Crystal record: Cr2PtO5 (Cmcm)

The starting structure is that of Fe2TiO5 (Cmcm), with Fe replaced by Cr, and Ti replaced by Pt.

Method
VASP relaxed the atoms and the lattice in PBE+U, with PBE PAW potentials (O, Cr_pv, Pt), a 520 eV cutoff, Gaussian smearing of 0.05 eV, U = 3.7 eV on Cr d and 6×6×2 k-points along the computed cell's own vectors. r2SCAN was run once at that geometry, with no U, from the same starting spins. Its potential for Cr has the 3p shell in the core. The spins are collinear and spin–orbit coupling is left out, so no moment has an orbital part. An atom's moment is the part within a sphere round it, so the atoms' moments needn't add up to the cell's. In a test, such moments on V to Ni lay typically 0.2 to 0.4 μB from measured ordered moments. In a test, a search of spin orders like the one below ended with antiparallel spins for three in four known antiferromagnets, and with parallel ones for seven in eight ferromagnets.

Computing times, on virtual CPUs of a shared Intel Xeon server
Method | k-points | Work | Runs | Total CPU time
PBE+U (VASP) | 6×6×2 | 1 cell of 16 atoms, relaxed | 6 | 1.7 h
r2SCAN (VASP) | 6×6×2 | 1 cell of 16 atoms, fixed geometry | 1 | 49 min
A total includes any relaxation, mostly from another method's geometry, and further runs for band edges, spin states, other properties or references, whose cells and meshes can differ.

The PBE+U formation energy is against the pure elements, each relaxed by the same method but with no U on Cr. It includes the fitted corrections of Wang et al. (2021) that the Materials Project uses: −0.687 eV for each O and −1.999 eV for each Cr. In a test on known compounds, such values lay typically 0.05 eV per atom from measured enthalpies, and over 0.18 in one case of ten. It doesn't show whether the crystal is stable against other compounds.

Structure
The crystal is orthorhombic (Cmcm). Its 16-atom cell in extended XYZ format, in Å:
16
Lattice="1.9909 -4.8514 0 1.9909 4.8514 0 0 0 9.9645" pbc="T T T"
O 1.991 -1.801 5.721
O 1.991 1.801 4.243
O 1.991 1.801 0.739
O 1.991 -1.801 9.226
O 1.991 -4.359 6.063
O 1.991 4.359 3.902
O 1.991 2.386 7.473
O 1.991 -2.386 2.491
O 1.991 4.359 1.081
O 1.991 -4.359 8.884
Cr 1.991 -3.435 4.368
Cr 1.991 3.435 5.596
Cr 1.991 3.435 9.35
Cr 1.991 -3.435 0.614
Pt 1.991 -3.002 7.473
Pt 1.991 3.002 2.491

Spin moments in μB, in the same order of atoms:
PBE+U: 0.01 −0.01 0.01 −0.01 0.00 0.00 0.00 0.00 0.00 0.00 2.91 −2.91 2.91 −2.91 0.00 0.00
r2SCAN: 0.00 0.00 0.00 0.00 0.00 0.00 0.00 0.00 0.00 0.00 2.82 −2.82 2.82 −2.82 0.00 0.00

Results
Property | Method and value
Net spin moment of the 16-atom cell | PBE+U gives 0.00 μB, r2SCAN gives 0.00 μB
Formation energy | PBE+U gives −1.710 eV/atom
Volume | PBE+U gives 12.03 Å³ per atom

In PBE+U the state given has antiparallel spins that cancel, and a gap at the computed k-points. Its spins started with sizes of 4 μB on Cr. The crystal was first relaxed from a start with parallel spins, and two other patterns of signs were then tried at that geometry. The lower lay 2 meV per atom of Cr below the first state, so it was relaxed in its turn and is the one given. The first had parallel spins, with a net moment of 11.92 μB for this cell. So small a difference leaves the true order open. The relaxation kept the symmetry of the atoms and their starting spins. Any distortions of under 0.02 Å were then averaged out.